Relaxed structures: TiMoReS6

Hydrostatic pressure was applied to TiMoReS6. The atoms and the lattice relaxed at each pressure.

TiMoReS6 (Cm), relaxed in BEEF-vdW (VASP):
{"group": "Cm", "cell": {"a": 16.059, "b": 3.215, "c": 7.484, "beta": 114.38}, "sites": [["Mo", "2a", 0.1639, 0.5, 0.3288], ["Re", "2a", 0.0005, 0, 0.0014], ["S", "2a", 0.0014, 0.5, 0.2394], ["S", "2a", 0.1055, 0.5, 0.9756], ["S", "2a", 0.1692, 0, 0.5746], ["S", "2a", 0.2726, 0, 0.311], ["S", "2a", 0.3391, 0.5, 0.9154], ["S", "2a", 0.4435, 0.5, 0.6504], ["Ti", "2a", 0.3364, 0, 0.6735]]}

TiMoReS6 (Cm), relaxed in HSE06+D3(BJ) (our DFT code):
{"group": "Cm", "cell": {"a": 14.811, "b": 3.132, "c": 6.864, "beta": 109.78}, "sites": [["Mo", "2a", 0.3364, 0, 0.6709], ["Re", "2a", 0.4991, 0.5, 0.9984], ["S", "2a", 0.0044, 0.5, 0.7471], ["S", "2a", 0.0509, 0, 0.3639], ["S", "2a", 0.1671, 0, 0.0727], ["S", "2a", 0.2217, 0.5, 0.701], ["S", "2a", 0.3362, 0.5, 0.4115], ["S", "2a", 0.3881, 0, 0.0374], ["Ti", "2a", 0.1641, 0.5, 0.3272]]}

TiMoReS6 (Cm), at 1.5 GPa, relaxed in r2SCAN+D3(BJ) (our DFT code):
{"group": "Cm", "cell": {"a": 15.032, "b": 3.175, "c": 6.966, "beta": 109.96}, "sites": [["Mo", "2a", 0.3363, 0, 0.6707], ["Re", "2a", 0.4994, 0.5, 0.9989], ["S", "2a", 0.0037, 0.5, 0.7496], ["S", "2a", 0.0516, 0, 0.3617], ["S", "2a", 0.1661, 0, 0.0742], ["S", "2a", 0.2223, 0.5, 0.6992], ["S", "2a", 0.3354, 0.5, 0.413], ["S", "2a", 0.3893, 0, 0.0357], ["Ti", "2a", 0.164, 0.5, 0.327]]}

TiMoReS6 (Cm), at 1.5 GPa, relaxed in rVV10 (our DFT code):
{"group": "Cm", "cell": {"a": 15.182, "b": 3.221, "c": 7.027, "beta": 109.61}, "sites": [["Mo", "2a", 0.1638, 0.5, 0.3297], ["Re", "2a", 0.0005, 0, 0.0009], ["S", "2a", 0.1113, 0.5, 0.9632], ["S", "2a", 0.1644, 0, 0.5885], ["S", "2a", 0.2782, 0, 0.3], ["S", "2a", 0.3333, 0.5, 0.926], ["S", "2a", 0.4484, 0.5, 0.6367], ["S", "2a", 0.4959, 0, 0.252], ["Ti", "2a", 0.336, 0, 0.6729]]}

TiMoReS6 (Cm), at 1.5 GPa, relaxed in BEEF-vdW (VASP):
{"group": "Cm", "cell": {"a": 15.412, "b": 3.199, "c": 7.153, "beta": 111.48}, "sites": [["Mo", "2a", 0.3362, 0, 0.6709], ["Re", "2a", 0.4995, 0.5, 0.9987], ["S", "2a", 0.002, 0.5, 0.7526], ["S", "2a", 0.0533, 0, 0.3581], ["S", "2a", 0.1644, 0, 0.0774], ["S", "2a", 0.224, 0.5, 0.6963], ["S", "2a", 0.334, 0.5, 0.417], ["S", "2a", 0.3909, 0, 0.0322], ["Ti", "2a", 0.1638, 0.5, 0.3269]]}

TiMoReS6 (Cm), at 1.5 GPa, relaxed in r2SCAN+rVV10 (our DFT code):
{"group": "Cm", "cell": {"a": 15.093, "b": 3.179, "c": 6.996, "beta": 110.19}, "sites": [["Mo", "2a", 0.3363, 0, 0.6708], ["Re", "2a", 0.4994, 0.5, 0.9989], ["S", "2a", 0.0035, 0.5, 0.7502], ["S", "2a", 0.0518, 0, 0.361], ["S", "2a", 0.1657, 0, 0.0746], ["S", "2a", 0.2226, 0.5, 0.6988], ["S", "2a", 0.3352, 0.5, 0.4136], ["S", "2a", 0.3896, 0, 0.0352], ["Ti", "2a", 0.1639, 0.5, 0.327]]}

TiMoReS6 (Cm), at 1.5 GPa, relaxed in HSE06+D3(BJ) (our DFT code):
{"group": "Cm", "cell": {"a": 14.651, "b": 3.121, "c": 6.782, "beta": 109.16}, "sites": [["Mo", "2a", 0.3364, 0, 0.6706], ["Re", "2a", 0.4992, 0.5, 0.9986], ["S", "2a", 0.0053, 0.5, 0.7447], ["S", "2a", 0.0502, 0, 0.3665], ["S", "2a", 0.1681, 0, 0.0709], ["S", "2a", 0.2207, 0.5, 0.7029], ["S", "2a", 0.3369, 0.5, 0.4089], ["S", "2a", 0.387, 0, 0.0396], ["Ti", "2a", 0.1642, 0.5, 0.3273]]}

TiMoReS6 (Cm), at 3 GPa, relaxed in r2SCAN+D3(BJ) (our DFT code):
{"group": "Cm", "cell": {"a": 14.859, "b": 3.163, "c": 6.879, "beta": 109.3}, "sites": [["Mo", "2a", 0.3363, 0, 0.6704], ["Re", "2a", 0.4995, 0.5, 0.999], ["S", "2a", 0.0047, 0.5, 0.7472], ["S", "2a", 0.0507, 0, 0.3643], ["S", "2a", 0.1671, 0, 0.0724], ["S", "2a", 0.2213, 0.5, 0.7012], ["S", "2a", 0.3362, 0.5, 0.4104], ["S", "2a", 0.3882, 0, 0.038], ["Ti", "2a", 0.1641, 0.5, 0.3272]]}

TiMoReS6 (Cm), at 3 GPa, relaxed in rVV10 (our DFT code):
{"group": "Cm", "cell": {"a": 15.014, "b": 3.208, "c": 6.944, "beta": 109.02}, "sites": [["Mo", "2a", 0.1639, 0.5, 0.3299], ["Re", "2a", 0.0004, 0, 0.0008], ["S", "2a", 0.1124, 0.5, 0.9611], ["S", "2a", 0.1637, 0, 0.5909], ["S", "2a", 0.2792, 0, 0.2982], ["S", "2a", 0.3323, 0.5, 0.9277], ["S", "2a", 0.4493, 0.5, 0.6342], ["S", "2a", 0.495, 0, 0.2544], ["Ti", "2a", 0.3359, 0, 0.6728]]}

TiMoReS6 (Cm), at 3 GPa, relaxed in BEEF-vdW (VASP):
{"group": "Cm", "cell": {"a": 15.126, "b": 3.185, "c": 7.012, "beta": 110.31}, "sites": [["Mo", "2a", 0.3362, 0, 0.6706], ["Re", "2a", 0.4995, 0.5, 0.9989], ["S", "2a", 0.0036, 0.5, 0.749], ["S", "2a", 0.0518, 0, 0.3621], ["S", "2a", 0.1662, 0, 0.0744], ["S", "2a", 0.2223, 0.5, 0.6993], ["S", "2a", 0.3354, 0.5, 0.4131], ["S", "2a", 0.3891, 0, 0.0357], ["Ti", "2a", 0.1639, 0.5, 0.327]]}

TiMoReS6 (Cm), at 3 GPa, relaxed in r2SCAN+rVV10 (our DFT code):
{"group": "Cm", "cell": {"a": 14.913, "b": 3.167, "c": 6.905, "beta": 109.49}, "sites": [["Mo", "2a", 0.1637, 0.5, 0.3295], ["Re", "2a", 0.0006, 0, 0.001], ["S", "2a", 0.1116, 0.5, 0.9625], ["S", "2a", 0.164, 0, 0.5891], ["S", "2a", 0.2785, 0, 0.2992], ["S", "2a", 0.3331, 0.5, 0.9273], ["S", "2a", 0.4491, 0.5, 0.6363], ["S", "2a", 0.4955, 0, 0.2523], ["Ti", "2a", 0.336, 0, 0.6729]]}

TiMoReS6 (Cm), at 3 GPa, relaxed in HSE06+D3(BJ) (our DFT code):
{"group": "Cm", "cell": {"a": 14.518, "b": 3.109, "c": 6.716, "beta": 108.69}, "sites": [["Mo", "2a", 0.3364, 0, 0.6704], ["Re", "2a", 0.4992, 0.5, 0.9987], ["S", "2a", 0.0061, 0.5, 0.7428], ["S", "2a", 0.0495, 0, 0.3686], ["S", "2a", 0.169, 0, 0.0695], ["S", "2a", 0.2199, 0.5, 0.7044], ["S", "2a", 0.3376, 0.5, 0.4068], ["S", "2a", 0.3862, 0, 0.0414], ["Ti", "2a", 0.1643, 0.5, 0.3274]]}

TiMoReS6 (Cm), at 4.5 GPa, relaxed in r2SCAN+D3(BJ) (our DFT code):
{"group": "Cm", "cell": {"a": 14.721, "b": 3.151, "c": 6.81, "beta": 108.81}, "sites": [["Mo", "2a", 0.3363, 0, 0.6703], ["Re", "2a", 0.4995, 0.5, 0.9991], ["S", "2a", 0.0054, 0.5, 0.7452], ["S", "2a", 0.0501, 0, 0.3664], ["S", "2a", 0.168, 0, 0.071], ["S", "2a", 0.2205, 0.5, 0.7027], ["S", "2a", 0.3368, 0.5, 0.4083], ["S", "2a", 0.3873, 0, 0.0398], ["Ti", "2a", 0.1642, 0.5, 0.3273]]}

TiMoReS6 (Cm), at 4.5 GPa, relaxed in rVV10 (our DFT code):
{"group": "Cm", "cell": {"a": 14.878, "b": 3.195, "c": 6.877, "beta": 108.58}, "sites": [["Mo", "2a", 0.3361, 0, 0.6699], ["Re", "2a", 0.4996, 0.5, 0.9992], ["S", "2a", 0.0057, 0.5, 0.7437], ["S", "2a", 0.0501, 0, 0.3678], ["S", "2a", 0.1686, 0, 0.0709], ["S", "2a", 0.22, 0.5, 0.7033], ["S", "2a", 0.3369, 0.5, 0.4072], ["S", "2a", 0.3868, 0, 0.0406], ["Ti", "2a", 0.1642, 0.5, 0.3274]]}

TiMoReS6 (Cm), at 4.5 GPa, relaxed in BEEF-vdW (VASP):
{"group": "Cm", "cell": {"a": 14.948, "b": 3.172, "c": 6.923, "beta": 109.65}, "sites": [["Mo", "2a", 0.3362, 0, 0.6704], ["Re", "2a", 0.4995, 0.5, 0.999], ["S", "2a", 0.0046, 0.5, 0.7465], ["S", "2a", 0.0509, 0, 0.3647], ["S", "2a", 0.1673, 0, 0.0726], ["S", "2a", 0.2213, 0.5, 0.7012], ["S", "2a", 0.3362, 0.5, 0.4105], ["S", "2a", 0.3879, 0, 0.038], ["Ti", "2a", 0.164, 0.5, 0.3271]]}

TiMoReS6 (Cm), at 4.5 GPa, relaxed in r2SCAN+rVV10 (our DFT code):
{"group": "Cm", "cell": {"a": 14.771, "b": 3.156, "c": 6.834, "beta": 108.97}, "sites": [["Mo", "2a", 0.1637, 0.5, 0.3297], ["Re", "2a", 0.0005, 0, 0.0009], ["S", "2a", 0.1125, 0.5, 0.9607], ["S", "2a", 0.1634, 0, 0.5912], ["S", "2a", 0.2793, 0, 0.2976], ["S", "2a", 0.3322, 0.5, 0.9288], ["S", "2a", 0.4498, 0.5, 0.6341], ["S", "2a", 0.4948, 0, 0.2543], ["Ti", "2a", 0.3359, 0, 0.6728]]}

TiMoReS6 (Cm), at 4.5 GPa, relaxed in HSE06+D3(BJ) (our DFT code):
{"group": "Cm", "cell": {"a": 14.406, "b": 3.098, "c": 6.661, "beta": 108.32}, "sites": [["Mo", "2a", 0.1636, 0.5, 0.3298], ["Re", "2a", 0.0008, 0, 0.0012], ["S", "2a", 0.1146, 0.5, 0.957], ["S", "2a", 0.162, 0, 0.595], ["S", "2a", 0.2808, 0, 0.2943], ["S", "2a", 0.3302, 0.5, 0.9316], ["S", "2a", 0.4511, 0.5, 0.6296], ["S", "2a", 0.4933, 0, 0.2589], ["Ti", "2a", 0.3356, 0, 0.6725]]}
